Relaxed structures: Ni3AuO

In Ni3AuO, every O atom was replaced by C, S or Se. Each began in the structure of Ni3AuO, and the atoms and the lattice relaxed within its symmetry.

Ni3AuO (Pm-3m), relaxed in PBEsol (VASP):
{"group": "Pm-3m", "cell": {"a": 3.813}, "sites": [["Au", "1a", 0, 0, 0], ["Ni", "3c", 0, 0.5, 0.5], ["O", "1b", 0.5, 0.5, 0.5]]}

Ni3AuO (Pm-3m), relaxed in SOGGA (VASP):
{"group": "Pm-3m", "cell": {"a": 3.799}, "sites": [["Au", "1a", 0, 0, 0], ["Ni", "3c", 0, 0.5, 0.5], ["O", "1b", 0.5, 0.5, 0.5]]}

Ni3AuO (Pm-3m), relaxed in WC (Quantum ESPRESSO):
{"group": "Pm-3m", "cell": {"a": 3.82}, "sites": [["Au", "1a", 0, 0, 0], ["Ni", "3c", 0, 0.5, 0.5], ["O", "1b", 0.5, 0.5, 0.5]]}

Ni3AuO (Pm-3m), relaxed in r2SCAN+rVV10 (VASP):
{"group": "Pm-3m", "cell": {"a": 3.824}, "sites": [["Au", "1a", 0, 0, 0], ["Ni", "3c", 0, 0.5, 0.5], ["O", "1b", 0.5, 0.5, 0.5]]}

Ni3AuC (Pm-3m), spin-polarized, relaxed in SOGGA (VASP):
{"group": "Pm-3m", "cell": {"a": 3.778}, "sites": [["Au", "1a", 0, 0, 0], ["C", "1b", 0.5, 0.5, 0.5], ["Ni", "3c", 0, 0.5, 0.5]]}

Ni3AuC (Pm-3m), spin-polarized, relaxed in r2SCAN+rVV10 (VASP):
{"group": "Pm-3m", "cell": {"a": 3.803}, "sites": [["Au", "1a", 0, 0, 0], ["C", "1b", 0.5, 0.5, 0.5], ["Ni", "3c", 0, 0.5, 0.5]]}

Ni3AuS (Pm-3m), unstable to distortion according to a learned potential, relaxed in PBEsol (VASP):
{"group": "Pm-3m", "cell": {"a": 4.075}, "sites": [["Au", "1a", 0, 0, 0], ["Ni", "3c", 0, 0.5, 0.5], ["S", "1b", 0.5, 0.5, 0.5]]}

Ni3AuS (Pm-3m), unstable to distortion according to a learned potential, relaxed in SOGGA (VASP):
{"group": "Pm-3m", "cell": {"a": 4.057}, "sites": [["Au", "1a", 0, 0, 0], ["Ni", "3c", 0, 0.5, 0.5], ["S", "1b", 0.5, 0.5, 0.5]]}

Ni3AuS (Pm-3m), unstable to distortion according to a learned potential, relaxed in r2SCAN+rVV10 (VASP):
{"group": "Pm-3m", "cell": {"a": 4.089}, "sites": [["Au", "1a", 0, 0, 0], ["Ni", "3c", 0, 0.5, 0.5], ["S", "1b", 0.5, 0.5, 0.5]]}

Ni3AuSe (Pm-3m), unstable to distortion according to a learned potential, relaxed in PBEsol (VASP):
{"group": "Pm-3m", "cell": {"a": 4.254}, "sites": [["Au", "1a", 0, 0, 0], ["Ni", "3c", 0, 0.5, 0.5], ["Se", "1b", 0.5, 0.5, 0.5]]}

Ni3AuSe (Pm-3m), unstable to distortion according to a learned potential, relaxed in SOGGA (VASP):
{"group": "Pm-3m", "cell": {"a": 4.236}, "sites": [["Au", "1a", 0, 0, 0], ["Ni", "3c", 0, 0.5, 0.5], ["Se", "1b", 0.5, 0.5, 0.5]]}

Ni3AuSe (Pm-3m), unstable to distortion according to a learned potential, relaxed in WC (Quantum ESPRESSO):
{"group": "Pm-3m", "cell": {"a": 4.256}, "sites": [["Au", "1a", 0, 0, 0], ["Ni", "3c", 0, 0.5, 0.5], ["Se", "1b", 0.5, 0.5, 0.5]]}

Ni3AuSe (Pm-3m), unstable to distortion according to a learned potential, relaxed in r2SCAN+rVV10 (VASP):
{"group": "Pm-3m", "cell": {"a": 4.271}, "sites": [["Au", "1a", 0, 0, 0], ["Ni", "3c", 0, 0.5, 0.5], ["Se", "1b", 0.5, 0.5, 0.5]]}

Ni3AuC (Pm-3m), held on the lattice of Ni3AuO, spin-polarized, relaxed in r2SCAN (VASP):
{"group": "Pm-3m", "cell": {"a": 3.837}, "sites": [["Au", "1a", 0, 0, 0], ["C", "1b", 0.5, 0.5, 0.5], ["Ni", "3c", 0, 0.5, 0.5]]}

Ni3AuC (Pm-3m), held on the lattice of Ni3AuO, spin-polarized, relaxed in PBEsol (VASP):
{"group": "Pm-3m", "cell": {"a": 3.813}, "sites": [["Au", "1a", 0, 0, 0], ["C", "1b", 0.5, 0.5, 0.5], ["Ni", "3c", 0, 0.5, 0.5]]}

Ni3AuC (Pm-3m), held on the lattice of Ni3AuO, spin-polarized, relaxed in SOGGA (VASP):
{"group": "Pm-3m", "cell": {"a": 3.799}, "sites": [["Au", "1a", 0, 0, 0], ["C", "1b", 0.5, 0.5, 0.5], ["Ni", "3c", 0, 0.5, 0.5]]}

Ni3AuC (Pm-3m), held on the lattice of Ni3AuO, spin-polarized, relaxed in r2SCAN+rVV10 (VASP):
{"group": "Pm-3m", "cell": {"a": 3.824}, "sites": [["Au", "1a", 0, 0, 0], ["C", "1b", 0.5, 0.5, 0.5], ["Ni", "3c", 0, 0.5, 0.5]]}
